Relaxed structures from a DFT study of interstitial Si in GeSe2 (I-42d)

They can include metastable forms and reference structures, such as a clean host or a free molecule. Learned potentials proposed many of the starting structures, and made any amorphous part.

A periodic cell (Ge16Se32Si, charge +2), relaxed in r2SCAN+rVV10:
49
Lattice="-11.5864 0 0 0 -11.5864 0 -5.7932 -5.7932 9.6418" pbc="T T T"
Ge -11.547 -5.699 0.084
Ge -5.831 -0.091 0.065
Si -2.899 -2.901 0.607
Se -7.453 -7.454 1.131
Se -4.411 -10.199 1.215
Se -9.928 -9.94 1.163
Se -1.385 -7.184 1.226
Se -10.04 -4.251 1.177
Se -7.338 -1.538 1.162
Se -4.655 -4.619 1.264
Se -1.146 -1.165 1.276
Ge -5.889 -8.747 2.392
Ge -11.492 -8.626 2.401
Ge -11.454 -2.853 2.461
Ge -5.929 -2.928 2.452
Se -4.349 -13.075 3.47
Se -12.987 -10.104 3.505
Se -4.394 -7.27 3.501
Se -13.016 -4.306 3.492
Se -10.079 -13.027 3.739
Se -7.265 -10.177 3.68
Se -10.097 -7.2 3.678
Se -7.265 -4.365 3.731
Ge -2.9 -8.688 4.685
Ge -2.888 -2.895 4.74
Ge -8.684 -8.689 4.853
Ge -8.681 -14.496 4.955
Se -4.362 -10.126 5.875
Se -13.026 -7.244 5.866
Se -13.069 -13.026 5.951
Se -10.212 -10.077 6.049
Se -4.301 -4.332 5.963
Se -7.282 -12.978 6.135
Se -7.163 -7.316 6.071
Se -10.075 -4.426 6.154
Ge -14.55 -11.57 7.095
Ge -14.421 -5.808 7.096
Ge -8.851 -11.569 7.256
Ge -8.515 -5.814 7.276
Se -12.904 -16.05 8.332
Se -16.064 -12.911 8.341
Se -13.09 -10.194 8.338
Se -15.873 -7.183 8.347
Se -7.182 -15.87 8.472
Se -10.169 -13.084 8.478
Se -7.348 -10.043 8.491
Se -10.047 -7.349 8.48
Ge -11.864 -11.796 9.543
Ge -17.102 -17.171 9.559

A periodic cell (Ge16Se32Si, charge +4), relaxed in r2SCAN+rVV10:
49
Lattice="-11.5864 0 0 0 -11.5864 0 -5.7932 -5.7932 9.6418" pbc="T T T"
Ge -5.817 -11.563 0.115
Ge -11.529 -5.81 0.128
Se -4.301 -10.131 1.195
Se -1.471 -7.226 1.21
Se -7.181 -7.129 1.248
Se -10.13 -4.261 1.199
Se -7.214 -1.524 1.183
Se -10.21 -10.262 1.267
Se -4.242 -4.334 1.305
Se -1.545 -1.49 1.313
Ge -11.6 -8.681 2.414
Ge -5.778 -8.693 2.394
Ge -11.595 -3.054 2.578
Ge -5.763 -2.748 2.566
Se -7.273 -10.161 3.496
Se -10.124 -7.212 3.534
Se -13.022 -10.12 3.629
Se -4.358 -7.257 3.622
Se -7.176 -4.312 3.627
Se -10.201 -13.064 3.652
Se -4.277 -12.961 3.733
Se -13.095 -4.429 3.734
Ge -8.68 -8.683 4.688
Ge -8.677 -14.478 4.82
Ge -2.912 -8.696 4.824
Ge -14.472 -14.482 4.944
Se -10.207 -10.064 5.903
Se -7.155 -7.298 5.9
Se -7.263 -12.968 6.005
Se -4.35 -10.172 6.004
Se -13.065 -7.254 6.037
Se -10.106 -4.405 5.983
Se -13.002 -13.043 6.107
Se -4.365 -4.312 6.123
Ge -8.837 -11.562 7.064
Ge -8.541 -5.813 7.057
Ge -14.481 -11.576 7.227
Ge -14.495 -5.806 7.241
Se -7.256 -10.042 8.331
Se -10.11 -7.345 8.329
Se -12.905 -15.998 8.368
Se -7.329 -15.941 8.443
Se -16.042 -12.98 8.385
Se -10.053 -13.019 8.445
Se -13.035 -10.103 8.425
Se -15.942 -7.264 8.447
Ge -11.611 -11.624 9.509
Ge -5.789 -5.748 9.526
Si -8.684 -8.701 9.64

A periodic cell (Ge16Se32Si), relaxed in r2SCAN+rVV10:
49
Lattice="-11.5864 0 0 0 -11.5864 0 -5.7932 -5.7932 9.6418" pbc="T T T"
Ge -5.898 -11.563 0.032
Ge -0.081 -0.402 0.088
Se -7.235 -7.194 1.138
Se -1.756 -1.796 1.065
Se -4.437 -10.135 1.22
Se -1.473 -7.102 1.176
Se -4.215 -4.402 1.173
Se -10.197 -4.285 1.225
Se -9.821 -9.388 1.292
Se -7.212 -1.507 1.313
Si -9.66 -11.697 1.389
Ge -5.827 -8.618 2.404
Ge -11.802 -2.974 2.375
Ge -5.632 -2.947 2.384
Ge -11.581 -8.41 2.49
Se -12.978 -10.06 3.468
Se -4.289 -7.219 3.537
Se -7.247 -4.316 3.528
Se -10.366 -12.935 3.569
Se -4.275 -13.089 3.685
Se -7.204 -9.974 3.771
Se -12.989 -4.404 3.816
Se -10.283 -7.002 3.903
Ge -8.604 -14.372 4.698
Ge -2.884 -8.704 4.735
Ge -14.469 -14.514 4.946
Ge -8.767 -8.536 4.873
Se -7.199 -12.901 5.879
Se -4.284 -10.225 5.883
Se -10.163 -10.107 5.993
Se -13.084 -7.239 5.976
Se -10.051 -4.133 6.043
Se -12.992 -13.079 6.127
Se -7.311 -7.176 6.128
Se -4.396 -4.328 6.09
Ge -8.689 -11.555 7.147
Ge -14.424 -11.541 7.221
Ge -14.628 -5.924 7.214
Ge -8.663 -5.623 7.309
Se -16.135 -7.472 8.105
Se -7.224 -10.112 8.307
Se -15.939 -12.95 8.38
Se -10.113 -13 8.379
Se -10.21 -7.101 8.38
Se -13.218 -16.027 8.453
Se -13.025 -10.093 8.47
Se -7.138 -16.016 8.674
Ge -11.532 -11.553 9.621
Ge -5.804 -11.512 9.588

A periodic cell (Ge16Se32Si, atomic moments summing to 1.3 μB), relaxed in r2SCAN+rVV10:
49
Lattice="-11.5864 0 0 0 -11.5864 0 -5.7932 -5.7932 9.6418" pbc="T T T"
Ge -6.052 -11.531 0.01
Se -1.701 -1.739 0.964
Se -7.251 -7.158 1.149
Se -4.533 -10.181 1.214
Se -9.722 -9.457 1.19
Se -1.33 -7.152 1.181
Se -4.305 -4.327 1.218
Se -10.165 -4.226 1.291
Se -7.596 -1.322 1.265
Si -9.8 -11.713 1.456
Ge -5.858 -8.601 2.405
Ge -5.822 -2.946 2.435
Ge -11.777 -2.839 2.362
Ge -11.47 -8.494 2.487
Se -10.505 -12.637 3.442
Se -12.96 -10.085 3.435
Se -4.301 -7.205 3.503
Se -4.312 -13.062 3.591
Se -7.177 -4.429 3.69
Se -7.185 -9.982 3.8
Se -12.918 -4.284 3.815
Se -10.196 -7.056 3.869
Ge -2.845 -8.678 4.657
Ge -8.627 -14.478 4.835
Ge -14.503 -14.45 4.886
Ge -8.754 -8.594 4.932
Se -4.23 -10.22 5.802
Se -13.032 -7.199 5.873
Se -4.399 -4.322 6.005
Se -12.999 -13.054 6.098
Se -7.133 -13.053 6.065
Se -10.106 -10.193 6.051
Se -7.369 -7.196 6.205
Se -10.068 -4.238 6.246
Ge -14.592 -5.899 7.099
Ge -8.607 -11.635 7.217
Ge -14.376 -11.47 7.195
Ge -8.753 -5.729 7.464
Se -16.041 -7.547 7.924
Se -13.241 -15.961 8.341
Se -15.864 -12.864 8.399
Se -7.231 -10.099 8.371
Se -12.952 -10.049 8.438
Se -10.098 -13.018 8.455
Se -10.343 -7.203 8.533
Se -7.071 -16.105 8.661
Ge -5.766 -6.331 9.525
Ge -17.327 -11.452 9.618
Ge -11.521 -11.542 9.635

A periodic cell (Ge16Se32Si, charge -2), relaxed in r2SCAN+rVV10:
49
Lattice="-11.5864 0 0 0 -11.5864 0 -5.7932 -5.7932 9.6418" pbc="T T T"
Ge -0.294 -6.076 0.048
Ge -5.659 -5.699 0.068
Si -10.779 -9.483 0.821
Se -10.31 -4.501 0.966
Se -1.507 -1.429 1.023
Se -4.293 -10.093 1.07
Se -7.119 -7.25 1.218
Se -7.172 -1.413 1.222
Se -4.2 -4.291 1.328
Se -1.926 -6.918 1.501
Se -8.928 -10.042 1.898
Ge -11.66 -2.937 2.196
Ge -5.715 -2.837 2.421
Ge -5.67 -8.71 2.463
Ge -12.038 -8.45 2.517
Se -10.164 -13.097 3.328
Se -7.242 -4.339 3.481
Se -13.072 -4.213 3.587
Se -4.36 -12.948 3.691
Se -13.201 -10.133 3.673
Se -4.285 -7.213 3.685
Se -10.478 -7.214 3.777
Se -6.659 -10.14 4.038
Ge -8.849 -8.954 4.266
Ge -8.789 -2.953 4.624
Ge -14.386 -14.289 4.897
Ge -14.566 -8.721 4.991
Se -7.529 -7.389 5.718
Se -7.377 -13.086 5.837
Se -10.21 -10.245 5.772
Se -10.27 -4.301 5.869
Se -4.262 -4.301 5.917
Se -13.06 -7.207 6.046
Se -13.04 -12.898 6.143
Se -4.234 -10.07 6.378
Ge -8.815 -11.641 7.05
Ge -8.843 -5.889 6.95
Ge -14.504 -5.759 7.212
Ge -14.457 -11.549 7.795
Se -7.416 -15.98 8.08
Se -7.18 -10.357 8.21
Se -13.001 -15.898 8.335
Se -10.226 -7.234 8.33
Se -10.112 -13.024 8.444
Se -12.64 -10.002 8.373
Se -16.002 -7.135 8.421
Se -16.455 -13.737 8.763
Ge -5.948 -17.235 9.462
Ge -11.579 -17.344 9.594

A periodic cell (Ge16Se32Si, charge -4), relaxed in r2SCAN+rVV10:
49
Lattice="-11.5864 0 0 0 -11.5864 0 -5.7932 -5.7932 9.6418" pbc="T T T"
Ge -11.34 -0.164 0.029
Ge -6.029 -5.821 0.104
Ge -5.888 -0.114 0.169
Se -1.731 -6.652 0.851
Se -4.566 -4.275 1.202
Se -1.294 -1.521 1.22
Se -4.444 -10.172 1.306
Se -10.098 -4.391 1.298
Se -9.863 -10.612 1.409
Se -7.399 -7.257 1.418
Se -7.246 -1.545 1.369
Ge -11.511 -8.819 1.92
Ge -5.834 -8.662 2.492
Ge -11.533 -2.96 2.52
Ge -5.927 -2.881 3.14
Se -3.872 -12.814 3.426
Se -12.93 -10.21 3.474
Se -10.237 -7.363 3.477
Se -7.87 -4.765 3.469
Se -4.263 -7.252 3.59
Se -12.999 -4.361 3.733
Se -7.22 -10.044 3.806
Se -10.224 -13.146 3.874
Ge -14.301 -8.766 4.652
Ge -14.417 -14.337 4.788
Ge -8.685 -3.134 4.815
Ge -8.851 -8.617 4.853
Se -6.876 -13.273 5.253
Se -4.213 -10.111 5.915
Se -12.966 -7.244 5.924
Se -7.363 -7.129 6.044
Se -4.263 -4.281 5.999
Se -10.138 -10.147 6.061
Se -12.979 -13.095 6.222
Se -10.051 -4.106 6.51
Ge -8.505 -11.769 7.005
Ge -14.481 -11.588 7.222
Ge -14.431 -5.826 7.168
Ge -8.654 -5.746 7.456
Se -6.897 -9.668 8.069
Se -15.969 -7.359 8.145
Se -12.947 -16.015 8.42
Se -16.061 -12.917 8.386
Se -10.602 -13.172 8.546
Se -13.224 -10.103 8.556
Se -10.056 -7.24 8.645
Se -7.087 -15.987 8.671
Si -8.918 -11.139 9.218
Ge -5.805 -11.213 9.432

A periodic cell (Ge16Se32Si, charge -3, atomic moments summing to 0.7 μB), relaxed in r2SCAN+rVV10:
49
Lattice="-11.5864 0 0 0 -11.5864 0 -5.7932 -5.7932 9.6418" pbc="T T T"
Ge -0.334 -6.071 0.052
Ge -5.671 -5.727 0.089
Si -10.77 -9.457 0.829
Se -4.264 -10.082 0.986
Se -10.334 -4.5 0.965
Se -1.526 -1.429 1.05
Se -7.121 -7.291 1.224
Se -7.172 -1.407 1.202
Se -4.202 -4.301 1.336
Se -1.978 -6.928 1.475
Se -8.918 -10.063 1.806
Ge -11.661 -2.929 2.207
Ge -5.718 -2.834 2.398
Ge -5.662 -8.798 2.457
Ge -12.041 -8.425 2.519
Se -10.142 -13.098 3.33
Se -7.238 -4.333 3.465
Se -13.061 -4.214 3.603
Se -4.362 -12.969 3.698
Se -13.216 -10.127 3.666
Se -4.304 -7.257 3.673
Se -10.578 -7.155 3.796
Se -6.557 -10.288 3.971
Ge -8.757 -8.869 4.237
Ge -8.772 -2.952 4.637
Ge -14.402 -14.313 4.908
Ge -14.572 -8.727 4.997
Se -10.18 -10.203 5.761
Se -7.412 -7.322 5.821
Se -7.371 -13.086 5.859
Se -10.245 -4.322 5.864
Se -4.298 -4.311 5.926
Se -13.058 -12.912 6.149
Se -13.077 -7.199 6.052
Se -4.229 -10.053 6.428
Ge -8.833 -11.607 7.029
Ge -8.796 -5.892 6.976
Ge -14.524 -5.763 7.222
Ge -14.463 -11.548 7.821
Se -7.455 -15.947 8.153
Se -7.188 -10.346 8.204
Se -12.962 -15.908 8.27
Se -10.236 -7.251 8.298
Se -10.13 -13.013 8.421
Se -12.645 -10.012 8.4
Se -16.028 -7.111 8.453
Se -16.479 -13.713 8.748
Ge -5.97 -17.206 9.504
Ge -11.568 -5.764 9.564

A periodic cell (Ge16Se32Si, charge -1, atomic moments summing to 0.6 μB), relaxed in r2SCAN+rVV10:
49
Lattice="-11.5864 0 0 0 -11.5864 0 -5.7932 -5.7932 9.6418" pbc="T T T"
Ge -0.314 -5.984 0.068
Ge -5.662 -5.782 0.104
Si -10.704 -9.419 0.796
Se -10.345 -4.451 1.04
Se -4.293 -10.104 1.092
Se -1.483 -1.332 1.059
Se -7.182 -1.421 1.185
Se -7.112 -7.283 1.268
Se -4.236 -4.277 1.263
Se -1.94 -6.949 1.449
Se -8.902 -10.016 1.93
Ge -11.664 -2.862 2.224
Ge -5.749 -2.849 2.401
Ge -5.672 -8.752 2.501
Ge -12.012 -8.426 2.494
Se -10.152 -13.054 3.374
Se -7.245 -4.347 3.491
Se -13.08 -4.232 3.543
Se -4.361 -12.962 3.645
Se -13.178 -10.13 3.641
Se -4.289 -7.251 3.726
Se -10.492 -7.18 3.787
Se -6.678 -10.145 4.098
Ge -8.87 -8.916 4.303
Ge -8.771 -2.934 4.633
Ge -14.445 -14.373 4.818
Ge -14.546 -8.758 4.988
Se -7.524 -7.366 5.725
Se -10.217 -10.235 5.81
Se -7.364 -13.079 5.871
Se -10.259 -4.287 5.865
Se -12.95 -13.007 6.014
Se -4.292 -4.3 5.959
Se -13.067 -7.283 6.113
Se -4.263 -10.206 6.325
Ge -8.837 -5.864 6.956
Ge -8.8 -11.62 7.067
Ge -14.504 -5.779 7.213
Ge -14.333 -11.675 7.468
Se -7.418 -15.953 8.101
Se -7.219 -10.283 8.238
Se -13.021 -15.907 8.339
Se -10.209 -7.221 8.337
Se -10.139 -13.035 8.408
Se -16.018 -7.137 8.41
Se -12.874 -10.129 8.54
Se -16.309 -13.545 8.786
Ge -5.911 -17.184 9.444
Ge -11.574 -17.337 9.589

A periodic cell (Ge16Se32Si, charge +1, atomic moments summing to 0.6 μB), relaxed in r2SCAN+rVV10:
49
Lattice="-11.5864 0 0 0 -11.5864 0 -5.7932 -5.7932 9.6418" pbc="T T T"
Ge -5.862 -11.684 0.18
Ge -11.518 -5.693 0.184
Si -2.905 -2.895 0.585
Se -7.456 -7.437 1.145
Se -9.933 -4.09 1.132
Se -7.467 -1.683 1.123
Se -4.358 -10.067 1.168
Se -9.926 -9.939 1.175
Se -1.443 -7.305 1.182
Se -4.642 -4.624 1.266
Se -1.166 -1.149 1.269
Ge -11.536 -8.667 2.397
Ge -5.855 -8.712 2.384
Ge -5.983 -2.947 2.433
Ge -11.408 -2.819 2.441
Se -4.368 -13.08 3.403
Se -12.989 -4.297 3.418
Se -7.233 -10.18 3.639
Se -12.989 -10.132 3.577
Se -4.399 -7.256 3.571
Se -10.139 -7.208 3.647
Se -10.119 -13.019 3.847
Se -7.219 -4.37 3.835
Ge -2.899 -8.69 4.73
Ge -2.888 -2.901 4.661
Ge -8.684 -8.693 4.784
Ge -8.681 -14.499 5.009
Se -13.092 -13.021 5.89
Se -4.379 -10.14 5.893
Se -12.998 -7.243 5.884
Se -4.27 -4.351 5.911
Se -10.205 -10.067 5.991
Se -7.15 -7.314 5.965
Se -7.281 -12.956 6.169
Se -10.076 -4.443 6.205
Ge -14.573 -11.61 7.102
Ge -14.39 -5.783 7.104
Ge -8.853 -11.526 7.267
Ge -8.495 -5.866 7.265
Se -13.088 -10.214 8.301
Se -15.879 -7.17 8.314
Se -12.919 -16.04 8.385
Se -7.167 -15.894 8.443
Se -16.061 -12.931 8.374
Se -10.174 -13.068 8.459
Se -7.4 -10.022 8.538
Se -9.997 -7.35 8.518
Ge -11.865 -11.791 9.545
Ge -17.093 -17.171 9.56

A periodic cell (Ge16Se32Si, charge +3, atomic moments summing to 0.6 μB), relaxed in r2SCAN+rVV10:
49
Lattice="-11.5864 0 0 0 -11.5864 0 -5.7932 -5.7932 9.6418" pbc="T T T"
Ge -11.609 -5.683 0.042
Ge -0.048 -0.037 0.034
Ge -5.806 -5.522 0.068
Ge -5.776 -0.184 0.085
Se -7.157 -7.376 0.777
Se -4.383 -10.014 0.884
Se -10.19 -10.149 1.196
Se -1.455 -7.171 1.201
Se -10.149 -4.298 1.278
Se -1.498 -1.444 1.266
Se -4.365 -4.303 1.444
Se -7.218 -1.44 1.448
Ge -5.79 -8.694 2.314
Ge -11.599 -8.646 2.371
Ge -11.609 -2.852 2.456
Ge -5.788 -2.863 2.689
Se -13.053 -10.12 3.539
Se -7.253 -10.094 3.523
Se -10.114 -7.164 3.497
Se -4.386 -7.243 3.527
Se -10.196 -12.965 3.67
Se -12.98 -4.352 3.696
Se -4.27 -12.995 3.823
Se -7.312 -4.317 3.796
Ge -2.915 -8.697 4.726
Ge -8.693 -8.598 4.706
Ge -8.78 -14.377 4.912
Ge -14.432 -2.963 4.92
Se -10.109 -10.089 5.89
Se -13.102 -7.193 5.91
Se -4.293 -10.168 5.98
Se -7.332 -7.119 5.976
Se -7.226 -13.051 6.093
Se -4.391 -4.289 6.113
Se -10.284 -4.218 6.24
Se -12.936 -13.079 6.273
Ge -8.533 -11.357 7.082
Ge -14.682 -5.965 7.134
Ge -8.755 -5.813 7.338
Ge -14.483 -11.471 7.362
Si -11.671 -14.396 8.133
Se -10.196 -7.355 8.42
Se -7.277 -15.953 8.475
Se -15.955 -12.944 8.478
Se -7.212 -9.977 8.45
Se -13.033 -9.943 8.45
Se -16.023 -7.348 8.471
Se -9.903 -12.686 8.629
Se -13.299 -16.213 8.666

A periodic cell (Ge16Se32Si, charge +2), relaxed in r2SCAN+rVV10:
49
Lattice="-11.5864 0 0 0 -11.5864 0 -5.7932 -5.7932 9.6418" pbc="T T T"
Ge -11.608 -11.601 0.08
Ge -11.592 -5.839 0.213
Se -4.363 -10.166 1.084
Se -7.229 -7.249 1.143
Se -4.396 -4.367 1.127
Se -7.293 -1.488 1.077
Se -10.097 -10.231 1.306
Se -1.525 -1.413 1.284
Se -1.419 -7.34 1.402
Se -10.179 -4.313 1.362
Ge -5.762 -8.719 2.292
Ge -5.879 -2.921 2.291
Ge -11.459 -8.743 2.521
Ge -11.728 -2.885 2.492
Se -4.413 -13.124 3.522
Se -4.273 -7.37 3.547
Se -7.217 -10.088 3.552
Se -7.363 -4.276 3.556
Se -10.238 -12.962 3.739
Se -10.107 -7.204 3.696
Se -13.062 -4.414 3.685
Se -12.971 -10.258 3.751
Ge -3.186 -3.136 4.728
Ge -8.444 -8.499 4.774
Ge -8.643 -14.425 4.92
Ge -2.977 -8.786 4.918
Si -11.604 -11.605 5.605
Se -7.13 -12.975 6.016
Se -4.496 -10.237 6.004
Se -7.055 -7.089 6.04
Se -4.574 -4.562 5.978
Se -13.41 -13.351 6.149
Se -13.14 -7.315 6.079
Se -10.073 -4.311 6.078
Se -9.814 -9.866 6.191
Ge -14.609 -5.857 7.248
Ge -14.691 -11.645 7.287
Ge -8.524 -11.581 7.314
Ge -8.619 -5.761 7.268
Se -13.023 -10.228 8.226
Se -10.158 -13.024 8.269
Se -13.109 -15.981 8.365
Se -10.123 -7.227 8.376
Se -7.227 -15.914 8.537
Se -15.984 -7.288 8.538
Se -15.975 -13.077 8.617
Se -7.187 -10.17 8.629
Ge -11.594 -11.622 9.565
Ge -11.628 -5.818 9.555

A periodic cell (Ge16Se32Si, charge +2), relaxed in r2SCAN+rVV10:
49
Lattice="-11.5864 0 0 0 -11.5864 0 -5.7932 -5.7932 9.6418" pbc="T T T"
Ge -5.762 -5.752 0.043
Ge -11.57 -5.655 0.072
Ge -0.063 -0.167 0.093
Ge -5.831 -0.092 0.061
Se -10.209 -10.103 1.013
Se -1.414 -7.265 1.061
Se -4.363 -10.199 1.2
Se -7.227 -7.232 1.186
Se -4.317 -4.362 1.304
Se -7.29 -1.49 1.298
Se -10.139 -4.327 1.366
Se -1.471 -1.516 1.409
Ge -11.59 -8.692 2.362
Ge -5.791 -8.705 2.368
Ge -5.808 -2.925 2.455
Ge -11.592 -2.93 2.615
Se -4.328 -7.23 3.522
Se -7.227 -10.167 3.558
Se -13.02 -10.112 3.596
Se -10.122 -7.297 3.575
Se -4.406 -13.012 3.664
Se -7.189 -4.415 3.689
Se -10.088 -13.095 3.8
Se -13.099 -4.348 3.786
Ge -8.685 -8.768 4.76
Ge -2.898 -8.636 4.754
Ge -14.527 -14.377 4.9
Ge -8.661 -3.039 4.913
Se -10.08 -10.236 6.002
Se -4.296 -10.113 5.959
Se -7.297 -7.296 5.986
Se -13.117 -7.153 6.018
Se -7.163 -13.107 6.127
Se -12.999 -13.04 6.097
Se -10.191 -4.394 6.106
Se -4.442 -4.273 6.167
Ge -14.277 -11.342 7.153
Ge -8.901 -6.064 7.183
Ge -8.655 -11.576 7.327
Ge -14.539 -5.84 7.372
Si -5.753 -14.506 7.99
Se -7.2 -10.074 8.43
Se -12.837 -9.98 8.416
Se -13.047 -15.993 8.503
Se -10.118 -13.016 8.483
Se -10.323 -7.442 8.457
Se -15.998 -7.339 8.472
Se -7.561 -16.249 8.593
Se -15.619 -12.72 8.593

A periodic cell (Ge16Se32Si, charge +1, atomic moments summing to 0.7 μB), relaxed in r2SCAN+rVV10:
49
Lattice="-11.5864 0 0 0 -11.5864 0 -5.7932 -5.7932 9.6418" pbc="T T T"
Ge -11.581 -5.862 0.026
Ge -5.922 -5.776 0.037
Se -1.44 -1.382 1.002
Se -4.364 -10.23 1.118
Se -7.314 -7.329 1.17
Se -1.469 -7.286 1.195
Se -10.171 -4.361 1.206
Se -7.252 -1.508 1.207
Se -10.136 -10.108 1.324
Se -4.481 -4.391 1.326
Ge -5.805 -8.764 2.324
Ge -11.665 -2.846 2.277
Ge -11.634 -8.667 2.539
Ge -5.854 -2.902 2.526
Se -10.219 -12.937 3.432
Se -13.147 -4.282 3.428
Se -7.287 -10.195 3.504
Se -4.377 -7.303 3.496
Se -13.118 -10.207 3.59
Se -4.444 -13.006 3.681
Se -7.452 -4.355 3.794
Se -9.864 -7.048 4.241
Ge -8.994 -14.372 4.824
Ge -2.884 -14.44 4.756
Ge -2.998 -8.77 4.751
Ge -8.347 -8.756 5.038
Se -13.117 -7.313 5.923
Se -7.411 -13.082 6.024
Se -13.058 -13.003 5.989
Se -4.381 -10.215 6.011
Se -10.024 -10.123 6.032
Se -4.277 -4.343 5.967
Se -10.695 -3.887 6.126
Si -9.786 -5.928 6.28
Se -6.642 -7.754 6.407
Ge -7.449 -5.571 6.39
Ge -14.512 -11.612 7.23
Ge -14.461 -5.82 7.168
Ge -8.758 -11.629 7.331
Se -10.256 -7.192 8.136
Se -7.033 -15.836 8.303
Se -13.093 -15.949 8.441
Se -15.957 -13.073 8.403
Se -13.083 -10.131 8.402
Se -7.3 -10.217 8.541
Se -15.805 -7.221 8.508
Se -10.212 -13.023 8.563
Ge -17.27 -17.282 9.615
Ge -11.632 -5.844 9.566

A periodic cell (Ge16Se32Si), relaxed in r2SCAN+rVV10:
49
Lattice="-11.5864 0 0 0 -11.5864 0 -5.7932 -5.7932 9.6418" pbc="T T T"
Ge -5.771 -5.735 0.123
Ge -11.653 -5.913 0.15
Se -4.353 -10.22 1.114
Se -1.518 -1.477 1.052
Se -10.29 -10.166 1.193
Se -7.201 -7.269 1.233
Se -10.211 -4.367 1.239
Se -7.129 -1.596 1.159
Se -4.268 -4.373 1.35
Se -1.496 -7.288 1.406
Ge -11.643 -2.828 2.335
Ge -5.793 -8.82 2.362
Ge -5.618 -2.828 2.537
Ge -11.663 -8.814 2.662
Se -7.296 -10.404 3.305
Se -10.12 -12.929 3.397
Se -13.258 -10.371 3.615
Se -4.335 -7.405 3.575
Se -13.038 -4.236 3.632
Se -4.23 -12.871 3.675
Se -7.479 -4.369 3.719
Se -9.809 -7.213 3.858
Ge -8.537 -9.039 4.769
Ge -14.448 -14.396 4.894
Ge -8.943 -14.342 4.866
Ge -2.961 -8.85 4.86
Si -8.124 -6.128 5.155
Se -7.324 -13.033 5.998
Se -10.129 -10.235 6.038
Se -6.916 -7.826 6.027
Se -13.082 -7.317 5.958
Se -4.336 -4.333 5.983
Se -13.046 -13.047 6.229
Se -4.382 -10.183 6.206
Se -10.523 -3.813 6.236
Ge -14.517 -5.849 7.163
Ge -8.926 -5.28 7.19
Ge -8.717 -11.642 7.324
Ge -14.512 -11.609 7.4
Se -10.088 -7.094 8.207
Se -15.99 -7.238 8.375
Se -13.122 -16.015 8.461
Se -7.267 -15.75 8.474
Se -13.043 -10.13 8.545
Se -15.946 -13.086 8.566
Se -10.153 -13.013 8.601
Se -7.269 -10.237 8.551
Ge -5.878 -5.757 9.55
Ge -11.589 -5.87 9.561

A periodic cell (Ge16Se32Si), relaxed in r2SCAN+rVV10:
49
Lattice="-11.5864 0 0 0 -11.5864 0 -5.7932 -5.7932 9.6418" pbc="T T T"
Ge -5.881 -0.013 0.024
Ge -11.635 -6.021 0.087
Se -4.168 -4.266 0.916
Se -1.492 -1.527 0.945
Se -7.08 -7.31 0.954
Se -4.37 -10.206 1.183
Se -10.244 -10.218 1.284
Se -1.47 -7.36 1.305
Se -10.016 -4.074 1.264
Se -7.223 -1.517 1.297
Ge -5.732 -8.663 2.346
Ge -5.6 -2.939 2.272
Ge -11.709 -2.691 2.435
Ge -11.629 -8.832 2.76
Si -8.863 -4.673 3.263
Se -13.375 -10.386 3.496
Se -7.329 -9.939 3.55
Se -9.937 -6.777 3.542
Se -6.626 -4.729 3.462
Se -4.271 -13.044 3.568
Se -13.014 -4.315 3.563
Se -4.335 -7.304 3.67
Se -10.53 -12.769 3.78
Ge -9.269 -14.472 4.819
Ge -2.952 -8.865 4.817
Ge -8.586 -8.358 4.789
Ge -14.473 -2.914 4.822
Se -7.426 -13.192 5.703
Se -13.046 -7.344 5.923
Se -9.999 -9.922 5.956
Se -4.305 -4.381 6.011
Se -13.092 -13.091 6.131
Se -4.427 -10.195 6.116
Se -7.211 -7.053 6.173
Se -10.423 -4.213 6.433
Ge -8.575 -11.558 7.033
Ge -14.479 -5.912 7.176
Ge -14.553 -11.642 7.287
Ge -8.781 -5.66 7.31
Se -10.075 -12.942 8.226
Se -15.994 -7.284 8.341
Se -7.061 -10.263 8.389
Se -13.061 -10.153 8.388
Se -10.197 -7.197 8.441
Se -13.213 -16.019 8.512
Se -7.267 -15.847 8.466
Se -15.867 -13.137 8.587
Ge -11.469 -11.528 9.496
Ge -5.789 -17.335 9.572

A periodic cell (Ge16Se32Si, atomic moments summing to 1.3 μB), relaxed in r2SCAN+rVV10:
49
Lattice="-11.5864 0 0 0 -11.5864 0 -5.7932 -5.7932 9.6418" pbc="T T T"
Ge -11.591 -5.853 0.081
Ge -5.765 -5.737 0.156
Se -10.253 -10.177 1.135
Se -4.385 -10.186 1.128
Se -7.214 -1.539 1.128
Se -1.48 -1.5 1.065
Se -7.238 -7.219 1.296
Se -1.503 -7.204 1.308
Se -10.151 -4.379 1.252
Se -4.262 -4.324 1.289
Ge -11.597 -2.852 2.345
Ge -11.685 -8.765 2.449
Ge -5.824 -8.793 2.385
Ge -5.689 -2.821 2.483
Se -7.323 -10.403 3.3
Se -10.082 -12.996 3.461
Se -4.234 -12.884 3.609
Se -13.141 -10.255 3.609
Se -4.344 -7.373 3.581
Se -13.016 -4.249 3.621
Se -9.879 -7.289 3.983
Se -7.413 -4.452 3.956
Ge -14.442 -14.368 4.823
Ge -8.583 -9.12 4.824
Ge -8.92 -14.422 4.948
Ge -2.924 -8.781 4.85
Si -8.21 -6.221 5.22
Se -4.314 -4.282 5.95
Se -7.311 -13.051 6.037
Se -6.921 -7.897 6.011
Se -13.06 -7.25 5.95
Se -13.02 -13.001 6.136
Se -10.163 -10.311 6.099
Se -4.338 -10.167 6.157
Se -10.56 -3.822 6.319
Ge -14.505 -5.784 7.144
Ge -9.032 -5.377 7.237
Ge -8.709 -11.683 7.358
Ge -14.47 -11.593 7.357
Se -15.98 -7.205 8.33
Se -10.134 -7.153 8.324
Se -13.102 -15.958 8.44
Se -7.293 -15.826 8.405
Se -15.925 -13.071 8.51
Se -7.257 -10.214 8.515
Se -13.018 -10.137 8.544
Se -10.155 -13.036 8.649
Ge -5.887 -5.779 9.528
Ge -11.637 -5.845 9.594
